Relaxed structures: SnSi5C6

In SnSi5C6, one C atom in 24 (site 2 of 4) was replaced by N or P. All runs used one cell of 48 atoms, in which the atoms and the lattice relaxed.

SnSi5C6 (R3), relaxed in r2SCAN (VASP):
{"group": "R3", "cell": {"a": 5.466, "c": 15.532}, "sites": [["C", "3a", 0, 0, 0.1985], ["C", "3a", 0, 0, 0.5389], ["C", "3a", 0, 0, 0.8782], ["C", "9b", 0.0035, 0.6342, 0.3778], ["Si", "3a", 0, 0, 0.0026], ["Si", "3a", 0, 0, 0.6657], ["Si", "9b", 0.0037, 0.662, 0.4994], ["Sn", "3a", 0, 0, 0.3344]]}

N substituting for C (site 2 of 4) in SnSi5C6 (R3), 1 in 24, relaxed in r2SCAN (VASP):
{"group": "R3", "cell": {"a": 10.929, "c": 15.517}, "sites": [["C", "3a", 0, 0, 0.1976], ["C", "3a", 0, 0, 0.5393], ["C", "9b", 0.0001, 0.4999, 0.8783], ["C", "9b", 0.0013, 0.5013, 0.5389], ["C", "9b", 0.0177, 0.1683, 0.0432], ["C", "9b", 0.0185, 0.6686, 0.0447], ["C", "9b", 0.1501, 0.4817, 0.0446], ["C", "9b", 0.1644, 0.0166, 0.7121], ["C", "9b", 0.167, 0.8325, 0.5323], ["N", "3a", 0, 0, 0.8782], ["Si", "3a", 0, 0, 0.0042], ["Si", "3a", 0, 0, 0.6654], ["Si", "9b", 0.0004, 0.5002, 0.0027], ["Si", "9b", 0.0041, 0.169, 0.1656], ["Si", "9b", 0.0049, 0.6688, 0.1662], ["Si", "9b", 0.1638, 0.4953, 0.1659], ["Si", "9b", 0.1668, 0.3339, 0.9989], ["Si", "9b", 0.1676, 0.0021, 0.8322], ["Sn", "3a", 0, 0, 0.334], ["Sn", "9b", 0.001, 0.501, 0.3348]]}

N substituting for C (site 2 of 4) in SnSi5C6 (R3), 1 in 24, relaxed in PBEsol (VASP):
{"group": "R3", "cell": {"a": 10.927, "c": 15.514}, "sites": [["C", "3a", 0, 0, 0.1975], ["C", "3a", 0, 0, 0.5392], ["C", "9b", 0.0001, 0.4998, 0.8785], ["C", "9b", 0.0012, 0.5013, 0.5389], ["C", "9b", 0.0174, 0.1684, 0.0432], ["C", "9b", 0.0183, 0.6687, 0.0447], ["C", "9b", 0.1505, 0.4821, 0.0446], ["C", "9b", 0.1643, 0.0164, 0.7121], ["C", "9b", 0.1669, 0.8325, 0.5323], ["N", "3a", 0, 0, 0.8784], ["Si", "3a", 0, 0, 0.0041], ["Si", "3a", 0, 0, 0.665], ["Si", "9b", 0.0004, 0.5002, 0.0028], ["Si", "9b", 0.0039, 0.1692, 0.1656], ["Si", "9b", 0.0048, 0.6691, 0.1663], ["Si", "9b", 0.1641, 0.4954, 0.166], ["Si", "9b", 0.1669, 0.3339, 0.9986], ["Si", "9b", 0.1672, 0.0018, 0.8324], ["Sn", "3a", 0, 0, 0.3338], ["Sn", "9b", 0.0011, 0.5011, 0.3347]]}

P substituting for C (site 2 of 4) in SnSi5C6 (R3), 1 in 24, relaxed in r2SCAN (VASP):
{"group": "R3", "cell": {"a": 11.01, "c": 15.689}, "sites": [["C", "3a", 0, 0, 0.1985], ["C", "3a", 0, 0, 0.5397], ["C", "9b", 0.0058, 0.5027, 0.1971], ["C", "9b", 0.0173, 0.6681, 0.0441], ["C", "9b", 0.0184, 0.1714, 0.0484], ["C", "9b", 0.151, 0.4826, 0.0445], ["C", "9b", 0.1654, 0.8316, 0.2116], ["C", "9b", 0.1671, 0.015, 0.7087], ["C", "9b", 0.1678, 0.3375, 0.8731], ["P", "3a", 0, 0, 0.8802], ["Si", "3a", 0, 0, 0.0207], ["Si", "3a", 0, 0, 0.6663], ["Si", "9b", 0.0009, 0.5008, 0.0015], ["Si", "9b", 0.0041, 0.6688, 0.165], ["Si", "9b", 0.0062, 0.1697, 0.1684], ["Si", "9b", 0.1498, 0.481, 0.4933], ["Si", "9b", 0.1669, 0.3338, 0.9999], ["Si", "9b", 0.1686, 0.4975, 0.1657], ["Sn", "3a", 0, 0, 0.334], ["Sn", "9b", 0.1675, 0.8313, 0.6654]]}

P substituting for C (site 2 of 4) in SnSi5C6 (R3), 1 in 24, relaxed in PBEsol (VASP):
{"group": "R3", "cell": {"a": 11.006, "c": 15.681}, "sites": [["C", "3a", 0, 0, 0.1982], ["C", "3a", 0, 0, 0.5398], ["C", "9b", 0.0059, 0.5029, 0.197], ["C", "9b", 0.017, 0.6682, 0.0441], ["C", "9b", 0.0182, 0.1719, 0.0484], ["C", "9b", 0.1513, 0.4828, 0.0445], ["C", "9b", 0.1655, 0.8316, 0.2118], ["C", "9b", 0.1669, 0.0145, 0.7085], ["C", "9b", 0.1681, 0.3375, 0.8733], ["P", "3a", 0, 0, 0.8807], ["Si", "3a", 0, 0, 0.0217], ["Si", "3a", 0, 0, 0.6661], ["Si", "9b", 0.0009, 0.5008, 0.0015], ["Si", "9b", 0.0039, 0.6691, 0.1651], ["Si", "9b", 0.0062, 0.1701, 0.1686], ["Si", "9b", 0.1492, 0.4809, 0.4933], ["Si", "9b", 0.1669, 0.833, 0.9996], ["Si", "9b", 0.1691, 0.0048, 0.4992], ["Sn", "3a", 0, 0, 0.3338], ["Sn", "9b", 0.1676, 0.8312, 0.6651]]}
